Monoclinic Pb3Zn2SeTe4 from first principles

The starting structure is that of PbTe (Fm-3m), with 1/5 of the Te replaced by Se and 2/5 of the Pb replaced by Zn in one ordered arrangement.

Method
r2SCAN: meta-GGA DFT (our DFT code), gave the structure
HSE03: hybrid DFT (our DFT code), at the r2SCAN geometry

Computing times, on virtual CPUs of a shared Intel Xeon (Granite Rapids) server
Method | k-points | One run
r2SCAN (our DFT code) | 6×6×6 | 2.6 min on 4 CPUs
r2SCAN (VASP) | 6×6×6 | not given
mBJ (VASP) | 6×6×6 | not given
HSE03 (our DFT code) | 3×3×3 | 2.3 min on 6 CPUs
One run is the wall time to compute the 10-atom cell from scratch, at fixed geometry with those k-points, plus any analysis of its bands, orbitals and charges, which differs between methods.

A machine-learned potential finds that this structure, once disturbed, distorts and gains at least 7 meV per atom. The HSE03 k-mesh misses a band edge, which was reached by a step of 0.19 eV along the r2SCAN bands. Spin-orbit coupling is left out of the properties listed below, though the crystal holds Pb and Te.

Properties
Property | r2SCAN | HSE03
Band gap (eV) | 0.54 | 0.66
Formation energy (eV/atom) | −0.428 | n/a
Volume per atom (Å³) | 32.30 | n/a
Harmonic-mean electron mass (m_e) | 0.273 | n/a

In r2SCAN the gap is indirect; the valence edge is mainly Te p; the conduction edge is mainly Te p, Pb p and Zn s. PBEsol in our DFT code disagrees on the band gap, giving 0.00 eV.

Stability
At 0 K, the machine-learned potential PET-MAD-S 1.6 finds it unstable, with imaginary vibration at the zone centre (down to 50i cm⁻¹).

Structure
The crystal is monoclinic (C2/m). Its primitive cell in JSON:
{"lattice_angstrom": [[0.0, -4.4449, 0.0], [-8.4221, 2.2224, 0.0543], [-1.4117, 2.2224, -8.6194]], "species": ["Zn", "Zn", "Se", "Te", "Te", "Te", "Te", "Pb", "Pb", "Pb"], "fractional": [[0.0635, 0.1844, 0.9426], [0.9365, 0.8156, 0.0574], [0.5, 0.0, 0.0], [0.9446, 0.2443, 0.6449], [0.2577, 0.336, 0.1794], [0.7423, 0.664, 0.8206], [0.0554, 0.7557, 0.3551], [0.7038, 0.0952, 0.3123], [0.5, 0.5, 0.5], [0.2962, 0.9048, 0.6877]]}